Relaxed structures: ZrTiO4

Biaxial strain was applied to ZrTiO4 in the (010) plane. Positive strain is tensile. Indices refer to the conventional cell of the ordered crystal (Pmn21). The atoms and the rest of the lattice relaxed, so that the only stress is the imposed one.

ZrTiO4 (Pmn21), -1.6% biaxial strain in the (010) plane, relaxed in PBEsol (GPAW):
{"group": "Pmn2_1", "cell": {"a": 3.83, "b": 6.313, "c": 9.117}, "sites": [["O", "2a", 0, 0.224, 0.089], ["O", "2a", 0, 0.5054, 0.7338], ["O", "2a", 0, 0.7138, 0.4233], ["O", "2a", 0, 0.9835, 0.756], ["Ti", "2a", 0, 0.7505, 0.6385], ["Zr", "2a", 0, 0.2505, 0.8593]]}

ZrTiO4 (Pmn21), -0.8% biaxial strain in the (010) plane, relaxed in PBEsol (GPAW):
{"group": "Pmn2_1", "cell": {"a": 3.861, "b": 6.29, "c": 9.191}, "sites": [["O", "2a", 0, 0.2486, 0.0897], ["O", "2a", 0, 0.5075, 0.7425], ["O", "2a", 0, 0.7476, 0.4234], ["O", "2a", 0, 0.987, 0.7465], ["Ti", "2a", 0, 0.7487, 0.6381], ["Zr", "2a", 0, 0.2487, 0.8599]]}

ZrTiO4 (Pmn21), +0.8% biaxial strain in the (010) plane, relaxed in PBEsol (GPAW):
{"group": "Pmn2_1", "cell": {"a": 3.923, "b": 6.178, "c": 9.34}, "sites": [["O", "2a", 0, 0.2504, 0.0887], ["O", "2a", 0, 0.5078, 0.7432], ["O", "2a", 0, 0.7502, 0.4238], ["O", "2a", 0, 0.9879, 0.7453], ["Ti", "2a", 0, 0.7489, 0.6357], ["Zr", "2a", 0, 0.2489, 0.8633]]}

ZrTiO4 (Pmn21), +1.6% biaxial strain in the (010) plane, relaxed in PBEsol (GPAW):
{"group": "Pmn2_1", "cell": {"a": 3.954, "b": 6.123, "c": 9.414}, "sites": [["O", "2a", 0, 0.2506, 0.0881], ["O", "2a", 0, 0.5081, 0.7435], ["O", "2a", 0, 0.7506, 0.4241], ["O", "2a", 0, 0.9885, 0.7448], ["Ti", "2a", 0, 0.7491, 0.6347], ["Zr", "2a", 0, 0.2491, 0.8648]]}

ZrTiO4 (Pmn21), +1.6% biaxial strain in the (010) plane, other dimensions held, relaxed in PBEsol (GPAW):
{"group": "Pmn2_1", "cell": {"a": 3.954, "b": 6.234, "c": 9.414}, "sites": [["O", "2a", 0, 0.2503, 0.0872], ["O", "2a", 0, 0.5101, 0.7443], ["O", "2a", 0, 0.7503, 0.4243], ["O", "2a", 0, 0.989, 0.7447], ["Ti", "2a", 0, 0.7497, 0.6363], ["Zr", "2a", 0, 0.2497, 0.8632]]}
